Relaxed structures: InNbO4

Superlattices of InNbO4 and ScNbO4 were built with (010) interfaces. Each has n planes of In and then n of Sc, and n was varied. Each stands free: its atoms and lattice relaxed, so the two kinds of layer share one in-plane lattice. The two pure crystals are given unstrained, in the same structure.

ScInNb2O8 (P2), 1 + 1 superlattice, relaxed in HSE06:
{"group": "P2", "cell": {"a": 4.755, "b": 5.789, "c": 5.156, "beta": 90.23}, "sites": [["In", "1a", 0, 0.1739, 0], ["Nb", "1b", 0, 0.8395, 0.5], ["Nb", "1c", 0.5, 0.6521, 0], ["O", "2e", 0.2192, 0.0969, 0.3452], ["O", "2e", 0.2389, 0.8672, 0.8196], ["O", "2e", 0.2618, 0.627, 0.3209], ["O", "2e", 0.2884, 0.4024, 0.8341], ["Sc", "1d", 0.5, 0.3232, 0.5]]}

ScInNb2O8 (P2), 1 + 1 superlattice, relaxed in PBEsol:
{"group": "P2", "cell": {"a": 4.748, "b": 5.798, "c": 5.157, "beta": 90.26}, "sites": [["In", "1a", 0, 0.1724, 0], ["Nb", "1b", 0, 0.8388, 0.5], ["Nb", "1c", 0.5, 0.6513, 0], ["O", "2e", 0.2226, 0.0972, 0.3456], ["O", "2e", 0.2393, 0.869, 0.82], ["O", "2e", 0.2619, 0.6258, 0.3215], ["O", "2e", 0.2855, 0.403, 0.8323], ["Sc", "1d", 0.5, 0.3233, 0.5]]}

ScInNb2O8 (P2), 1 + 1 superlattice, relaxed in r2SCAN:
{"group": "P2", "cell": {"a": 4.761, "b": 5.801, "c": 5.176, "beta": 90.24}, "sites": [["In", "1a", 0, 0.1726, 0], ["Nb", "1b", 0, 0.8391, 0.5], ["Nb", "1c", 0.5, 0.6517, 0], ["O", "2e", 0.2211, 0.0972, 0.3449], ["O", "2e", 0.239, 0.8694, 0.8204], ["O", "2e", 0.2617, 0.6256, 0.3215], ["O", "2e", 0.2862, 0.4025, 0.8333], ["Sc", "1d", 0.5, 0.323, 0.5]]}

ScInNb2O8 (P21), 2 + 2 superlattice, relaxed in PBEsol:
{"group": "P2_1", "cell": {"a": 5.793, "b": 4.746, "c": 10.336, "beta": 90.08}, "sites": [["In", "2a", 0.4277, 0.4989, 0.8751], ["Nb", "2a", 0.0857, 0.4916, 0.1291], ["Nb", "2a", 0.1038, 0.5004, 0.6217], ["O", "2a", 0.1205, 0.7327, 0.4634], ["O", "2a", 0.121, 0.2636, 0.7843], ["O", "2a", 0.1219, 0.2628, 0.2876], ["O", "2a", 0.1236, 0.7447, 0.9653], ["O", "2a", 0.3409, 0.2837, 0.0448], ["O", "2a", 0.3445, 0.7132, 0.2099], ["O", "2a", 0.3506, 0.7248, 0.7018], ["O", "2a", 0.3523, 0.281, 0.5444], ["Sc", "2a", 0.4191, 0.5026, 0.3736]]}

ScInNb2O8 (P21), 2 + 2 superlattice, relaxed in r2SCAN:
{"group": "P2_1", "cell": {"a": 5.797, "b": 4.76, "c": 10.373, "beta": 90.04}, "sites": [["In", "2a", 0.4273, 0.4993, 0.8751], ["Nb", "2a", 0.0864, 0.4911, 0.129], ["Nb", "2a", 0.103, 0.4992, 0.622], ["O", "2a", 0.1211, 0.7331, 0.4637], ["O", "2a", 0.1215, 0.2635, 0.7845], ["O", "2a", 0.1222, 0.2631, 0.2872], ["O", "2a", 0.1236, 0.7452, 0.9647], ["O", "2a", 0.3423, 0.2853, 0.0449], ["O", "2a", 0.3454, 0.7133, 0.2094], ["O", "2a", 0.3503, 0.7228, 0.7021], ["O", "2a", 0.3515, 0.2816, 0.5444], ["Sc", "2a", 0.4199, 0.5025, 0.3734]]}

ScNbO4 (P21212), relaxed in PBEsol:
{"group": "P2_12_12", "cell": {"a": 4.714, "b": 5.146, "c": 5.721}, "sites": [["Nb", "2b", 0, 0.5, 0.8997], ["O", "4c", 0.2191, 0.3381, 0.6468], ["O", "4c", 0.2343, 0.8246, 0.877], ["Sc", "2a", 0, 0, 0.5804]]}

ScNbO4 (P21212), relaxed in r2SCAN:
{"group": "P2_12_12", "cell": {"a": 4.731, "b": 5.165, "c": 5.737}, "sites": [["Nb", "2b", 0, 0.5, 0.9006], ["O", "4c", 0.2183, 0.3384, 0.6476], ["O", "4c", 0.2349, 0.824, 0.8768], ["Sc", "2a", 0, 0, 0.5796]]}
